Relaxed structures: NbTaC2

In NbTaC2, every Nb atom was replaced by Cr, Zr or W. Each began in the structure of NbTaC2, and the atoms and the lattice relaxed within its symmetry.

CrTaC2 (P4/mmm), spin-polarized, relaxed in PBE (VASP):
{"group": "P4/mmm", "cell": {"a": 3.089, "c": 4.336}, "sites": [["C", "1b", 0, 0, 0.5], ["C", "1c", 0.5, 0.5, 0], ["Cr", "1a", 0, 0, 0], ["Ta", "1d", 0.5, 0.5, 0.5]]}

WTaC2 (P4/mmm), held on the lattice of NbTaC2, relaxed in PBE (VASP):
{"group": "P4/mmm", "cell": {"a": 3.17, "c": 4.476}, "sites": [["C", "1b", 0, 0, 0.5], ["C", "1c", 0.5, 0.5, 0], ["Ta", "1d", 0.5, 0.5, 0.5], ["W", "1a", 0, 0, 0]]}
